Tetragonal YNiGe from first principles

This crystal was built from CaNiGe (P4/nmm) by replacing Ca by Y.

How was it computed?
Our DFT code relaxed the cell in r2SCAN, with our DFT code's soft PAW datasets, plane waves to 500 eV, Gaussian smearing of 0.1 eV. A copy was also relaxed with PBEsol (our DFT code).

Computing times, on virtual CPUs of a shared AMD EPYC server
Method | k-points | One run
r2SCAN (our DFT code) | 9×9×6 | 50 s on 1 CPU
PBEsol (our DFT code) | 9×9×6 | 28 s on 1 CPU
rSCAN (VASP) | 9×9×6 | not given
TM (VASP) | 9×9×6 | not given
HSE06 (our DFT code) | 7×7×5 | 56 s on 4 CPUs
PBEsol+DMFT (w2dynamics) | 8×8×6 | not given
One run is the wall time to compute the 6-atom cell from scratch, at fixed geometry with those k-points, plus any analysis of its bands, orbitals and charges, which differs between methods. DMFT's k-points and times are for primitive cells, which can have fewer atoms, and one run covers its bands and all the iterations of its loop.

The properties listed below are for a state with no moment on Ni. The plasma energy is the unscreened one, from the bands' slopes on the Fermi surface, which was sampled on a fine grid of its own, and not on the k-mesh. It is not the plasmon's energy, which is shifted by transitions between bands. Among metals that have been measured, Drude fits to optical data mostly come within 10% of such values for simple and noble metals. They are up to about 40% lower for transition metals and their compounds, and lower still for strongly correlated ones. The mean over directions is a root mean square. The resistivity is only the part that phonons cause in a perfect, ordered crystal, by the Boltzmann equation with harmonic phonons and no thermal expansion. In tests, half of 74 compounds measured 1.1 to 2 times r2SCAN's value, or 1.2 to 2.1 times PBEsol's, in part from their defects. A quarter measured more, carbides often several times as much, and a few about a third less than was computed. With a mean free path under about 3 nm a real metal's resistivity begins to saturate. That is left out, and may be why PBEsol puts titanium's and vanadium's about 25% high. Vanadium's is 60% high in r2SCAN, which makes its coupling too strong. The mean over directions is the inverse of the mean conductivity, and is near a polycrystal's value.

Where are the atoms?
{"space_group": "P4/nmm (No. 129, origin choice 1)", "abc_angstrom": [4.143, 4.143, 6.428], "angles": [90, 90, 90], "sites": [["Y", "2c", 0.5, 0, 0.3072], ["Ni", "2a", 0, 0, 0], ["Ge", "2c", 0, 0.5, 0.2043]]}

What does the calculation predict?
Formation energy (eV/atom): r2SCAN gives −0.783, PBEsol gives −0.798
Volume per atom (Å³): r2SCAN gives 18.39, PBEsol gives 17.90
Resistivity from phonons at 300 K (mean over directions), in μΩ cm: r2SCAN gives 99.1, PBEsol gives 76.8
Drude plasma energy (mean over directions), in eV: r2SCAN gives 3.10, PBEsol gives 3.27

It has no band gap in r2SCAN, and the states at the Fermi level are mainly Ni d and Y d. It has none in HSE06 either. Dynamical mean-field theory (PBEsol+DMFT in w2dynamics; U = 8.5 eV and J = 0.93 eV on Ni d) describes the paramagnet at 600 K. Such results depend on U and J. The paramagnet is a Fermi liquid. It has a mass enhancement of 1.2 and no large unscreened d moment.

What has been measured?
A sample of this composition has been made, with a cell that fits Pnma (Höting et al., 2014).

What is known of its stability?
At 0 K, r2SCAN finds no imaginary vibration in a supercell of 108 atoms.